Cubic NiPt3Al8 from first principles

This crystal was modelled from PtAl2 (Fm-3m) by replacing 25% of the Pt by Ni in an ordered pattern.

How was it computed?
We optimised the atoms and lattice with plane-wave r2SCAN, keeping the symmetry. For comparison we relaxed it with the hybrid HSE06 and PBEsol.

Computing times, on virtual CPUs of a shared AMD EPYC server
Method | k-points | One run
r2SCAN | 6×6×6 | 28 s on 1 CPU
PBEsol | 6×6×6 | 17 s on 1 CPU
HSE06 | 6×6×6 | 52 s on 6 CPUs
HISS | 6×6×6 | 61 s on 6 CPUs
One run is the wall time to compute the 12-atom cell from scratch, at fixed geometry with those k-points, plus any analysis of its bands, orbitals and charges, which differs between methods.

The properties listed below are for a state with no moment on Ni. HSE06 tends to make a metal's bands too wide and its moments too large, so a GGA is often nearer to measurement. The density of states is a broadened average over interpolated bands, and can be 20% or more from the value at the Fermi level itself.

Where are the atoms?
The crystal is cubic (Pm-3m). Its primitive cell in POSCAR format:
NiPt3Al8
1.0
0 5.84 0
0 0 5.84
5.84 0 0
Al Ni Pt
8 1 3
Direct
0.2423 0.2423 0.2423
0.2423 0.7577 0.7577
0.7577 0.2423 0.7577
0.7577 0.7577 0.2423
0.7577 0.7577 0.7577
0.7577 0.2423 0.2423
0.2423 0.7577 0.2423
0.2423 0.2423 0.7577
0 0 0
0 0.5 0.5
0.5 0 0.5
0.5 0.5 0

What does the calculation predict?
Property | Method and value
Formation energy (eV/atom) | r2SCAN gives −0.835, HSE06 gives −0.866, PBEsol gives −0.758
Volume per atom (Å³) | r2SCAN gives 16.60, HSE06 gives 16.60, PBEsol gives 16.54
Bulk modulus (GPa) | HSE06 gives 134, PBEsol gives 134
Density of states within 0.4 eV of E_F (states/eV per atom) | r2SCAN gives 0.39, HSE06 gives 0.35, PBEsol gives 0.41
Shear modulus (GPa) | HSE06 gives 45, PBEsol gives 45

It has no band gap in r2SCAN, and the states at the Fermi level are mainly Al p. It has none in HSE06 or HISS either. The machine-learned potential SevenNet-0 disagrees on the shear modulus, giving 21 GPa.

What is known of its stability?
At 0 K, r2SCAN finds no imaginary vibration at the zone centre. Its r2SCAN energy of mixing from PtAl2 and NiAl2 in the Fm-3m structure is +4 meV/atom.